Relaxed structures: Ge2SiC

Hydrostatic pressure was applied to Ge2SiC. The atoms and the lattice relaxed at each pressure.

Ge2SiC (P3m1), unstable to distortion according to a learned potential, relaxed in r2SCAN (VASP):
{"group": "P3m1", "cell": {"a": 3.709, "c": 11.975}, "sites": [["C", "1a", 0, 0, 0.2731], ["C", "1c", "2/3", "1/3", 0.2345], ["Ge", "1a", 0, 0, 0.9852], ["Ge", "1c", "2/3", "1/3", 0.0708], ["Ge", "1c", "2/3", "1/3", 0.5081], ["Ge", "1c", "2/3", "1/3", 0.7109], ["Si", "1a", 0, 0, 0.4304], ["Si", "1a", 0, 0, 0.7871]]}

Ge2SiC (P3m1), unstable to distortion according to a learned potential, relaxed in PBE (VASP):
{"group": "P3m1", "cell": {"a": 3.735, "c": 12.093}, "sites": [["C", "1a", 0, 0, 0.2722], ["C", "1c", "2/3", "1/3", 0.2363], ["Ge", "1a", 0, 0, 0.985], ["Ge", "1c", "2/3", "1/3", 0.0734], ["Ge", "1c", "2/3", "1/3", 0.5071], ["Ge", "1c", "2/3", "1/3", 0.7104], ["Si", "1a", 0, 0, 0.4284], ["Si", "1a", 0, 0, 0.7872]]}

Ge2SiC (P3m1), unstable to distortion according to a learned potential, relaxed in LDA (GPAW):
{"group": "P3m1", "cell": {"a": 3.653, "c": 11.937}, "sites": [["C", "1a", 0, 0, 0.2707], ["C", "1c", "2/3", "1/3", 0.2371], ["Ge", "1a", 0, 0, 0.9854], ["Ge", "1c", "2/3", "1/3", 0.0741], ["Ge", "1c", "2/3", "1/3", 0.508], ["Ge", "1c", "2/3", "1/3", 0.7093], ["Si", "1a", 0, 0, 0.427], ["Si", "1a", 0, 0, 0.7883]]}

Ge2SiC (P3m1), unstable to distortion according to a learned potential, relaxed in LAK (VASP):
{"group": "P3m1", "cell": {"a": 3.779, "c": 12.12}, "sites": [["C", "1a", 0, 0, 0.2749], ["C", "1c", "2/3", "1/3", 0.234], ["Ge", "1a", 0, 0, 0.985], ["Ge", "1c", "2/3", "1/3", 0.0697], ["Ge", "1c", "2/3", "1/3", 0.5069], ["Ge", "1c", "2/3", "1/3", 0.7119], ["Si", "1a", 0, 0, 0.4314], ["Si", "1a", 0, 0, 0.7862]]}

Ge2SiC (P3m1), at 4 GPa, relaxed in r2SCAN (VASP):
{"group": "P3m1", "cell": {"a": 3.647, "c": 11.873}, "sites": [["C", "1a", 0, 0, 0.272], ["C", "1c", "2/3", "1/3", 0.2356], ["Ge", "1a", 0, 0, 0.9845], ["Ge", "1c", "2/3", "1/3", 0.0719], ["Ge", "1c", "2/3", "1/3", 0.5088], ["Ge", "1c", "2/3", "1/3", 0.7101], ["Si", "1a", 0, 0, 0.4294], ["Si", "1a", 0, 0, 0.7877]]}

Ge2SiC (P3m1), at 4 GPa, relaxed in PBE (VASP):
{"group": "P3m1", "cell": {"a": 3.665, "c": 11.979}, "sites": [["C", "1a", 0, 0, 0.2711], ["C", "1c", "2/3", "1/3", 0.2375], ["Ge", "1a", 0, 0, 0.9843], ["Ge", "1c", "2/3", "1/3", 0.0747], ["Ge", "1c", "2/3", "1/3", 0.5079], ["Ge", "1c", "2/3", "1/3", 0.7094], ["Si", "1a", 0, 0, 0.4274], ["Si", "1a", 0, 0, 0.7878]]}

Ge2SiC (P3m1), at 4 GPa, relaxed in LDA (GPAW):
{"group": "P3m1", "cell": {"a": 3.593, "c": 11.851}, "sites": [["C", "1a", 0, 0, 0.2698], ["C", "1c", "2/3", "1/3", 0.2381], ["Ge", "1a", 0, 0, 0.9847], ["Ge", "1c", "2/3", "1/3", 0.0752], ["Ge", "1c", "2/3", "1/3", 0.5088], ["Ge", "1c", "2/3", "1/3", 0.7084], ["Si", "1a", 0, 0, 0.4261], ["Si", "1a", 0, 0, 0.7889]]}

Ge2SiC (P3m1), at 4 GPa, relaxed in LAK (VASP):
{"group": "P3m1", "cell": {"a": 3.713, "c": 12.003}, "sites": [["C", "1a", 0, 0, 0.2741], ["C", "1c", "2/3", "1/3", 0.2349], ["Ge", "1a", 0, 0, 0.9842], ["Ge", "1c", "2/3", "1/3", 0.0705], ["Ge", "1c", "2/3", "1/3", 0.5077], ["Ge", "1c", "2/3", "1/3", 0.7111], ["Si", "1a", 0, 0, 0.4309], ["Si", "1a", 0, 0, 0.7866]]}

Ge2SiC (P3m1), at 8 GPa, relaxed in r2SCAN (VASP):
{"group": "P3m1", "cell": {"a": 3.594, "c": 11.791}, "sites": [["C", "1a", 0, 0, 0.2711], ["C", "1c", "2/3", "1/3", 0.2366], ["Ge", "1a", 0, 0, 0.9839], ["Ge", "1c", "2/3", "1/3", 0.0731], ["Ge", "1c", "2/3", "1/3", 0.5094], ["Ge", "1c", "2/3", "1/3", 0.7093], ["Si", "1a", 0, 0, 0.4284], ["Si", "1a", 0, 0, 0.7882]]}

Ge2SiC (P3m1), at 8 GPa, relaxed in PBE (VASP):
{"group": "P3m1", "cell": {"a": 3.605, "c": 11.894}, "sites": [["C", "1a", 0, 0, 0.2702], ["C", "1c", "2/3", "1/3", 0.2384], ["Ge", "1a", 0, 0, 0.9836], ["Ge", "1c", "2/3", "1/3", 0.0757], ["Ge", "1c", "2/3", "1/3", 0.5086], ["Ge", "1c", "2/3", "1/3", 0.7086], ["Si", "1a", 0, 0, 0.4265], ["Si", "1a", 0, 0, 0.7885]]}

Ge2SiC (P3m1), at 8 GPa, relaxed in LDA (GPAW):
{"group": "P3m1", "cell": {"a": 3.54, "c": 11.785}, "sites": [["C", "1a", 0, 0, 0.269], ["C", "1c", "2/3", "1/3", 0.2389], ["Ge", "1a", 0, 0, 0.9841], ["Ge", "1c", "2/3", "1/3", 0.0761], ["Ge", "1c", "2/3", "1/3", 0.5094], ["Ge", "1c", "2/3", "1/3", 0.7077], ["Si", "1a", 0, 0, 0.4251], ["Si", "1a", 0, 0, 0.7896]]}

Ge2SiC (P3m1), at 8 GPa, relaxed in LAK (VASP):
{"group": "P3m1", "cell": {"a": 3.657, "c": 11.909}, "sites": [["C", "1a", 0, 0, 0.2732], ["C", "1c", "2/3", "1/3", 0.2358], ["Ge", "1a", 0, 0, 0.9836], ["Ge", "1c", "2/3", "1/3", 0.0714], ["Ge", "1c", "2/3", "1/3", 0.5083], ["Ge", "1c", "2/3", "1/3", 0.7104], ["Si", "1a", 0, 0, 0.4301], ["Si", "1a", 0, 0, 0.7871]]}

Ge2SiC (P3m1), at 12 GPa, relaxed in r2SCAN (VASP):
{"group": "P3m1", "cell": {"a": 3.546, "c": 11.725}, "sites": [["C", "1a", 0, 0, 0.2704], ["C", "1c", "2/3", "1/3", 0.2374], ["Ge", "1a", 0, 0, 0.9834], ["Ge", "1c", "2/3", "1/3", 0.0741], ["Ge", "1c", "2/3", "1/3", 0.5099], ["Ge", "1c", "2/3", "1/3", 0.7086], ["Si", "1a", 0, 0, 0.4275], ["Si", "1a", 0, 0, 0.7888]]}

Ge2SiC (P3m1), at 12 GPa, relaxed in PBE (VASP):
{"group": "P3m1", "cell": {"a": 3.553, "c": 11.827}, "sites": [["C", "1a", 0, 0, 0.2694], ["C", "1c", "2/3", "1/3", 0.2391], ["Ge", "1a", 0, 0, 0.9831], ["Ge", "1c", "2/3", "1/3", 0.0766], ["Ge", "1c", "2/3", "1/3", 0.5093], ["Ge", "1c", "2/3", "1/3", 0.7079], ["Si", "1a", 0, 0, 0.4256], ["Si", "1a", 0, 0, 0.7891]]}

Ge2SiC (P3m1), at 12 GPa, relaxed in LDA (GPAW):
{"group": "P3m1", "cell": {"a": 3.493, "c": 11.733}, "sites": [["C", "1a", 0, 0, 0.2684], ["C", "1c", "2/3", "1/3", 0.2395], ["Ge", "1a", 0, 0, 0.9836], ["Ge", "1c", "2/3", "1/3", 0.077], ["Ge", "1c", "2/3", "1/3", 0.51], ["Ge", "1c", "2/3", "1/3", 0.7069], ["Si", "1a", 0, 0, 0.4243], ["Si", "1a", 0, 0, 0.7902]]}

Ge2SiC (P3m1), at 12 GPa, relaxed in LAK (VASP):
{"group": "P3m1", "cell": {"a": 3.607, "c": 11.834}, "sites": [["C", "1a", 0, 0, 0.2724], ["C", "1c", "2/3", "1/3", 0.2367], ["Ge", "1a", 0, 0, 0.9831], ["Ge", "1c", "2/3", "1/3", 0.0725], ["Ge", "1c", "2/3", "1/3", 0.5089], ["Ge", "1c", "2/3", "1/3", 0.7096], ["Si", "1a", 0, 0, 0.4292], ["Si", "1a", 0, 0, 0.7876]]}

Ge2SiC (P3m1), at 16 GPa, relaxed in r2SCAN (VASP):
{"group": "P3m1", "cell": {"a": 3.503, "c": 11.671}, "sites": [["C", "1a", 0, 0, 0.2697], ["C", "1c", "2/3", "1/3", 0.2381], ["Ge", "1a", 0, 0, 0.983], ["Ge", "1c", "2/3", "1/3", 0.0751], ["Ge", "1c", "2/3", "1/3", 0.5103], ["Ge", "1c", "2/3", "1/3", 0.7078], ["Si", "1a", 0, 0, 0.4266], ["Si", "1a", 0, 0, 0.7894]]}

Ge2SiC (P3m1), at 16 GPa, relaxed in PBE (VASP):
{"group": "P3m1", "cell": {"a": 3.506, "c": 11.773}, "sites": [["C", "1a", 0, 0, 0.2689], ["C", "1c", "2/3", "1/3", 0.2396], ["Ge", "1a", 0, 0, 0.9826], ["Ge", "1c", "2/3", "1/3", 0.0774], ["Ge", "1c", "2/3", "1/3", 0.5099], ["Ge", "1c", "2/3", "1/3", 0.7072], ["Si", "1a", 0, 0, 0.4248], ["Si", "1a", 0, 0, 0.7897]]}

Ge2SiC (P3m1), at 16 GPa, relaxed in LDA (GPAW):
{"group": "P3m1", "cell": {"a": 3.449, "c": 11.692}, "sites": [["C", "1a", 0, 0, 0.2679], ["C", "1c", "2/3", "1/3", 0.24], ["Ge", "1a", 0, 0, 0.9831], ["Ge", "1c", "2/3", "1/3", 0.0778], ["Ge", "1c", "2/3", "1/3", 0.5105], ["Ge", "1c", "2/3", "1/3", 0.7062], ["Si", "1a", 0, 0, 0.4235], ["Si", "1a", 0, 0, 0.7909]]}

Ge2SiC (P3m1), at 16 GPa, relaxed in LAK (VASP):
{"group": "P3m1", "cell": {"a": 3.561, "c": 11.774}, "sites": [["C", "1a", 0, 0, 0.2716], ["C", "1c", "2/3", "1/3", 0.2376], ["Ge", "1a", 0, 0, 0.9827], ["Ge", "1c", "2/3", "1/3", 0.0736], ["Ge", "1c", "2/3", "1/3", 0.5093], ["Ge", "1c", "2/3", "1/3", 0.7089], ["Si", "1a", 0, 0, 0.428], ["Si", "1a", 0, 0, 0.7882]]}
